Crystal record: HgBiO2 (R-3m)

HgBiO2 was built from AgBiO2 (P63/mmc) by replacing Ag by In, then replacing In by Hg, then relaxing it anew from a structure of space group R-3m.

How was it computed?
Quantum ESPRESSO relaxed the cell in PBE+D3(BJ), with GBRV 1.5 ultrasoft PBE pseudopotentials, cutoffs of 45 Ry for the orbitals and 360 Ry for the density, and Gaussian smearing of 0.1 eV.

Computing times, on virtual CPUs of a shared server
Method | k-points | One run
PBE+D3(BJ) (Quantum ESPRESSO) | 11×11×11 | 98 s on 4 CPUs
r2SCAN (VASP) | 11×11×11 | not given
One run is the wall time to compute the 4-atom cell from scratch, at fixed geometry with those k-points, plus any analysis of its bands, orbitals and charges, which differs between methods.

A machine-learned potential finds that this structure, once disturbed, distorts and gains at least 105 meV per atom. The density of states is a broadened average over interpolated bands, and can be 20% or more from the value at the Fermi level itself. The Fermi velocity is from interpolated bands, which at times puts it 10 to 20% too low.

What does the calculation predict?
Property | PBE+D3(BJ)
Formation energy (eV/atom) | −0.625
Volume per atom (Å³) | 19.59
Density of states at E_F (states/eV per atom) | 0.56
Mean Fermi velocity (10⁵ m/s) | 3.3

It has no band gap in PBE+D3(BJ).

What is known of its stability?
In PBE+D3(BJ) another structure, of space group C2/m, lies 164 meV/atom lower.

Where are the atoms?
The crystal is trigonal (R-3m). Its primitive cell in POSCAR format:
HgBiO2
1.0
-3.6087 0 0
1.8044 -3.1252 0
1.8044 1.0417 6.9476
O Hg Bi
2 1 1
Direct
0.217 0.6085 0.8254
0.783 0.3915 0.1746
0 0.5 0.5
0 0 0